Relaxed structures: ReIrCu2N6

In ReIrCu2N6 at 4 GPa, every N atom was replaced by P or As. Each began in the structure of ReIrCu2N6, and the atoms and the lattice relaxed at 4 GPa within its symmetry.

ReIrCu2N6 (R-3), at 4 GPa, relaxed in PBEsol (VASP):
{"group": "R-3", "cell": {"a": 5.073, "c": 13.462}, "sites": [["Cu", "6c", 0, 0, 0.2031], ["Ir", "3a", 0, 0, 0], ["N", "18f", 0.0065, 0.6434, 0.7526], ["Re", "3b", 0, 0, 0.5]]}

ReIrCu2P6 (R-3), at 4 GPa, relaxed in PBEsol (VASP):
{"group": "R-3", "cell": {"a": 6.223, "c": 13.719}, "sites": [["Cu", "6c", 0, 0, 0.1928], ["Ir", "3a", 0, 0, 0], ["P", "18f", 0.0042, 0.3255, 0.0885], ["Re", "3b", 0, 0, 0.5]]}

ReIrCu2As6 (R-3), at 4 GPa, relaxed in PBEsol (VASP):
{"group": "R-3", "cell": {"a": 6.108, "c": 15.26}, "sites": [["As", "18f", 0.005, 0.3743, 0.0668], ["Cu", "6c", 0, 0, 0.1737], ["Ir", "3a", 0, 0, 0], ["Re", "3b", 0, 0, 0.5]]}
